Crystal record: TiNiS2 (Imm2)

The starting structure is that of TiS (P6_3/mmc), with 1/2 of the Ti replaced by Ni in one ordered arrangement.

How was it computed?
PBEsol: plane-wave DFT (VASP), gave the structure
MACE-MPA-0: machine-learned potential, relaxed for itself

Computing times, on virtual CPUs of a shared server
Method | k-points | One run
PBEsol (VASP) | 11×11×11 | 3.5 min on 2 CPUs
r2SCAN (VASP) | 11×11×11 | 8.8 min on 8 CPUs
MACE-MPA-0 | n/a | under 1 s on 1 CPU
One run is the wall time to compute the 8-atom cell from scratch, at fixed geometry with those k-points, plus any analysis of its bands, orbitals and charges, which differs between methods.

The density of states is a broadened average over interpolated bands, and can be 20% or more from the value at the Fermi level itself. The orbitals' densities at the program's own Fermi level add up to more than the PBEsol density of states. Two such values in three are over 10% too low, and some by half. The properties listed below are for a state with no moment on Ni. The formation energy's elemental references include the S8 molecule.

What does the calculation predict?
Method | Formation energy (eV/atom) | Volume per atom (Å³) | Bulk modulus (GPa) | Density of states at E_F (states/eV per atom)
PBEsol | −1.063 | 14.30 | n/a | 0.33
MACE-MPA-0 | −0.947 | 14.85 | 94 | n/a

It has no band gap in PBEsol, and the states at the Fermi level are mainly Ni d and Ti d.

What is known of its stability?
At 0 K, MACE-MPA-0 finds no imaginary vibration in a supercell of 16 atoms.

Where are the atoms?
Orthorhombic, Imm2 (No. 44), with a = 3.300 Å, b = 11.240 Å, c = 6.169 Å
S 4d (0, 0.2193, 0.332), 2a (0, 0, 0.647), 2b (1/2, 0, 0.112)
Ti 4d (0, 0.1334, 0.947)
Ni 4d (0, 0.3627, 0.092)